Relaxed structures: Cu2InAl3

Shear strain was applied to Cu2InAl3 between [001] and [010]. The strain is the decrease of the right angle between them, in hundredths of a radian. Indices refer to the conventional cell of the ordered crystal (Fmm2). On the tetragonal axes of the simpler crystal in which Al and In aren't told apart, [001] is of the type <110> and [010] is of the type <110>. Only the atoms relaxed in the strained cells.

Cu2InAl3 (Fmm2), +0.75% shear strain between [001] and [010], relaxed in PBEsol (GPAW):
{"group": "Cm", "cell": {"a": 8.668, "b": 4.962, "c": 6.14, "beta": 134.47}, "sites": [["Al", "2a", 0.1641, 0, 0.3236], ["Al", "2a", 0.3306, 0, 0.9985], ["Al", "2a", 0.3403, 0.5, 0.6779], ["Cu", "4b", 0.0071, 0.25, 0.4996], ["In", "2a", 0.1508, 0.5, 0.0008]]}

Cu2InAl3 (Fmm2), +1.5% shear strain between [001] and [010], relaxed in PBEsol (GPAW):
{"group": "Cm", "cell": {"a": 8.668, "b": 4.962, "c": 6.117, "beta": 134.25}, "sites": [["Al", "2a", 0.1597, 0, 0.3213], ["Al", "2a", 0.1702, 0.5, 0.003], ["Al", "2a", 0.335, 0.5, 0.6756], ["Cu", "4b", 0.4931, 0.25, 0.5008], ["In", "2a", 0.3489, 0, 0.9984]]}

Cu2InAl3 (Fmm2), +2.25% shear strain between [001] and [010], relaxed in PBEsol (GPAW):
{"group": "Cm", "cell": {"a": 8.668, "b": 4.962, "c": 6.094, "beta": 134.03}, "sites": [["Al", "2a", 0.166, 0, 0.3251], ["Al", "2a", 0.3289, 0, 0.9955], ["Al", "2a", 0.3403, 0.5, 0.6795], ["Cu", "4b", 0.0067, 0.25, 0.4987], ["In", "2a", 0.1514, 0.5, 0.0024]]}
